Relaxed structures: YAg2In

Films of YAg2In with (110) faces were cut to different thicknesses. Each has the bulk's composition, and bare surfaces. The in-plane lattice was held at the bulk's, and all atoms relaxed.

YAg2In (Fm-3m), relaxed in r2SCAN:
{"group": "Fm-3m", "cell": {"a": 6.953}, "sites": [["Ag", "8c", 0.25, 0.25, 0.25], ["In", "4b", 0, 0, 0.5], ["Y", "4a", 0, 0, 0]]}

YAg2In (Fm-3m), relaxed in r2SCAN+rVV10:
{"group": "Fm-3m", "cell": {"a": 6.914}, "sites": [["Ag", "8c", 0.25, 0.25, 0.25], ["In", "4b", 0, 0, 0.5], ["Y", "4a", 0, 0, 0]]}

The (110) surface of YAg2In (Fm-3m), 4.9 Å film, relaxed in r2SCAN:
8
Lattice="4.9162 0 0 0 6.9526 0 0 0 15.4323" pbc="T T F"
Ag 0 1.661 6.192
Ag 0 5.291 6.192
In 2.458 0 6.532
Y 2.458 3.476 6.865
Y 0 0 8.567
In 0 3.476 8.9
Ag 2.458 1.815 9.24
Ag 2.458 5.138 9.24

The (110) surface of YAg2In (Fm-3m), 4.9 Å film, relaxed in PBEsol:
8
Lattice="4.8647 0 0 0 6.8797 0 0 0 15.4323" pbc="T T F"
Ag 0 1.631 6.248
Ag 0 5.249 6.248
In 2.432 0 6.588
Y 2.432 3.44 6.822
Y 0 0 8.611
In 0 3.44 8.844
Ag 2.432 1.809 9.185
Ag 2.432 5.071 9.185

The (110) surface of YAg2In (Fm-3m), 4.9 Å film, relaxed in r2SCAN+rVV10:
8
Lattice="4.8892 0 0 0 6.9143 0 0 0 15.4323" pbc="T T F"
Ag 0 1.637 6.21
Ag 0 5.277 6.21
In 2.445 0 6.549
Y 2.445 3.457 6.837
Y 0 0 8.595
In 0 3.457 8.883
Ag 2.445 1.82 9.223
Ag 2.445 5.094 9.223

The (110) surface of YAg2In (Fm-3m), 7.3 Å film, relaxed in r2SCAN:
12
Lattice="4.9162 0 0 0 6.9526 0 0 0 17.8647" pbc="T T F"
Ag 0 1.647 6.423
Y 2.458 3.476 6.44
Ag 0 5.305 6.423
In 2.458 0 6.6
Y 0 0 8.932
Ag 2.458 1.853 8.932
In 0 3.476 8.932
Ag 2.458 5.099 8.932
In 2.458 0 11.265
Ag 0 1.647 11.442
Y 2.458 3.476 11.424
Ag 0 5.305 11.442

The (110) surface of YAg2In (Fm-3m), 7.3 Å film, relaxed in PBEsol:
12
Lattice="4.8647 0 0 0 6.8797 0 0 0 17.8647" pbc="T T F"
Ag 0 1.634 6.465
Y 2.432 3.44 6.456
Ag 0 5.246 6.465
In 2.432 0 6.626
Y 0 0 8.932
Ag 2.432 1.841 8.932
In 0 3.44 8.932
Ag 2.432 5.039 8.932
In 2.432 0 11.239
Ag 0 1.634 11.399
Y 2.432 3.44 11.409
Ag 0 5.246 11.399

The (110) surface of YAg2In (Fm-3m), 7.3 Å film, relaxed in r2SCAN+rVV10:
12
Lattice="4.8892 0 0 0 6.9143 0 0 0 17.8647" pbc="T T F"
Ag 0 1.633 6.438
Y 2.445 3.457 6.427
Ag 0 5.281 6.438
In 2.445 0 6.613
Y 0 0 8.932
Ag 2.445 1.856 8.932
In 0 3.457 8.932
Ag 2.445 5.059 8.932
In 2.445 0 11.252
Ag 0 1.633 11.426
Y 2.445 3.457 11.438
Ag 0 5.281 11.426

The (110) surface of YAg2In (Fm-3m), 9.7 Å film, relaxed in r2SCAN:
16
Lattice="4.9162 0 0 0 6.9526 0 0 0 20.297" pbc="T T F"
Ag 0 1.646 6.362
Ag 0 5.307 6.362
Y 2.458 3.476 6.457
In 2.458 0 6.561
Y 0 0 8.849
In 0 3.476 8.919
Ag 2.458 1.801 8.965
Ag 2.458 5.152 8.965
Ag 0 1.676 11.332
Ag 0 5.277 11.332
In 2.458 0 11.378
Y 2.458 3.476 11.448
In 0 3.476 13.736
Y 0 0 13.84
Ag 2.458 1.83 13.935
Ag 2.458 5.122 13.935

The (110) surface of YAg2In (Fm-3m), 9.7 Å film, relaxed in PBEsol:
16
Lattice="4.8647 0 0 0 6.8797 0 0 0 20.297" pbc="T T F"
Y 2.432 3.44 6.443
Ag 0 1.646 6.463
Ag 0 5.234 6.463
In 2.432 0 6.585
Y 0 0 8.908
Ag 2.432 1.79 8.927
In 0 3.44 8.949
Ag 2.432 5.09 8.927
In 2.432 0 11.348
Ag 0 1.65 11.37
Y 2.432 3.44 11.389
Ag 0 5.229 11.37
In 0 3.44 13.712
Ag 2.432 1.794 13.834
Ag 2.432 5.085 13.834
Y 0 0 13.854

The (110) surface of YAg2In (Fm-3m), 9.7 Å film, relaxed in r2SCAN+rVV10:
16
Lattice="4.8892 0 0 0 6.9143 0 0 0 20.297" pbc="T T F"
Ag 0 1.639 6.423
Y 2.445 3.457 6.42
Ag 0 5.275 6.423
In 2.445 0 6.563
Y 0 0 8.9
Ag 2.445 1.796 8.926
In 0 3.457 8.935
Ag 2.445 5.118 8.926
In 2.445 0 11.362
Ag 0 1.661 11.371
Y 2.445 3.457 11.397
Ag 0 5.253 11.371
In 0 3.457 13.734
Y 0 0 13.877
Ag 2.445 1.818 13.874
Ag 2.445 5.096 13.874
